Relaxed structures: Ta2Co

In Ta2Co, one Co atom in 8 was replaced by Al or Pd. All runs used one cell of 24 atoms, in which the atoms and the lattice relaxed.

Al substituting for Co in Ta2Co (I4/mcm), 1 in 8, relaxed in r2SCAN (our DFT code):
{"group": "I422", "cell": {"a": 8.663, "c": 9.944}, "sites": [["Al", "2b", 0, 0, 0.5], ["Co", "2a", 0, 0, 0], ["Co", "4c", 0, 0.5, 0], ["Co", "4d", 0, 0.5, 0.25], ["Co", "4e", 0, 0, 0.2453], ["Ta", "16k", 0.0879, 0.2576, 0.3724], ["Ta", "16k", 0.0904, 0.2489, 0.8756]]}

Al substituting for Co in Ta2Co (I4/mcm), 1 in 8, relaxed in PBEsol (our DFT code):
{"group": "I422", "cell": {"a": 8.632, "c": 9.855}, "sites": [["Al", "2b", 0, 0, 0.5], ["Co", "2a", 0, 0, 0], ["Co", "4c", 0, 0.5, 0], ["Co", "4d", 0, 0.5, 0.25], ["Co", "4e", 0, 0, 0.2453], ["Ta", "16k", 0.0882, 0.2567, 0.372], ["Ta", "16k", 0.091, 0.2496, 0.8759]]}

Al substituting for Co in Ta2Co (I4/mcm), 1 in 8, relaxed in BEEF-vdW (VASP):
{"group": "I422", "cell": {"a": 8.737, "c": 9.972}, "sites": [["Al", "2b", 0, 0, 0.5], ["Co", "2a", 0, 0, 0], ["Co", "4c", 0, 0.5, 0], ["Co", "4d", 0, 0.5, 0.25], ["Co", "4e", 0, 0, 0.2459], ["Ta", "16k", 0.0885, 0.2563, 0.3722], ["Ta", "16k", 0.0908, 0.2496, 0.8757]]}

Al substituting for Co in Ta2Co (I4/mcm), 1 in 8, relaxed in HSE06 (our DFT code):
{"group": "I422", "cell": {"a": 8.625, "c": 10.01}, "sites": [["Al", "2b", 0, 0, 0.5], ["Co", "2a", 0, 0, 0], ["Co", "4c", 0, 0.5, 0], ["Co", "4d", 0, 0.5, 0.25], ["Co", "4e", 0, 0, 0.2442], ["Ta", "16k", 0.0874, 0.2596, 0.3734], ["Ta", "16k", 0.0894, 0.247, 0.8744]]}

Pd substituting for Co in Ta2Co (I4/mcm), 1 in 8, relaxed in r2SCAN (our DFT code):
{"group": "I422", "cell": {"a": 8.664, "c": 9.946}, "sites": [["Co", "2a", 0, 0, 0], ["Co", "4c", 0, 0.5, 0], ["Co", "4d", 0, 0.5, 0.25], ["Co", "4e", 0, 0, 0.2475], ["Pd", "2b", 0, 0, 0.5], ["Ta", "16k", 0.0893, 0.2478, 0.8748], ["Ta", "16k", 0.0897, 0.2583, 0.3724]]}

Pd substituting for Co in Ta2Co (I4/mcm), 1 in 8, relaxed in PBEsol (our DFT code):
{"group": "I422", "cell": {"a": 8.632, "c": 9.863}, "sites": [["Co", "2a", 0, 0, 0], ["Co", "4c", 0, 0.5, 0], ["Co", "4d", 0, 0.5, 0.25], ["Co", "4e", 0, 0, 0.2474], ["Pd", "2b", 0, 0, 0.5], ["Ta", "16k", 0.0896, 0.2483, 0.8748], ["Ta", "16k", 0.0903, 0.2576, 0.3724]]}

Pd substituting for Co in Ta2Co (I4/mcm), 1 in 8, relaxed in BEEF-vdW (VASP):
{"group": "I422", "cell": {"a": 8.739, "c": 9.987}, "sites": [["Co", "2a", 0, 0, 0], ["Co", "4c", 0, 0.5, 0], ["Co", "4d", 0, 0.5, 0.25], ["Co", "4e", 0, 0, 0.2474], ["Pd", "2b", 0, 0, 0.5], ["Ta", "16k", 0.0896, 0.2483, 0.8747], ["Ta", "16k", 0.0903, 0.2578, 0.3723]]}

Pd substituting for Co in Ta2Co (I4/mcm), 1 in 8, relaxed in HSE06 (our DFT code):
{"group": "I422", "cell": {"a": 8.625, "c": 10.003}, "sites": [["Co", "2a", 0, 0, 0], ["Co", "4c", 0, 0.5, 0], ["Co", "4d", 0, 0.5, 0.25], ["Co", "4e", 0, 0, 0.248], ["Pd", "2b", 0, 0, 0.5], ["Ta", "16k", 0.0886, 0.2467, 0.8742], ["Ta", "16k", 0.089, 0.2597, 0.3729]]}
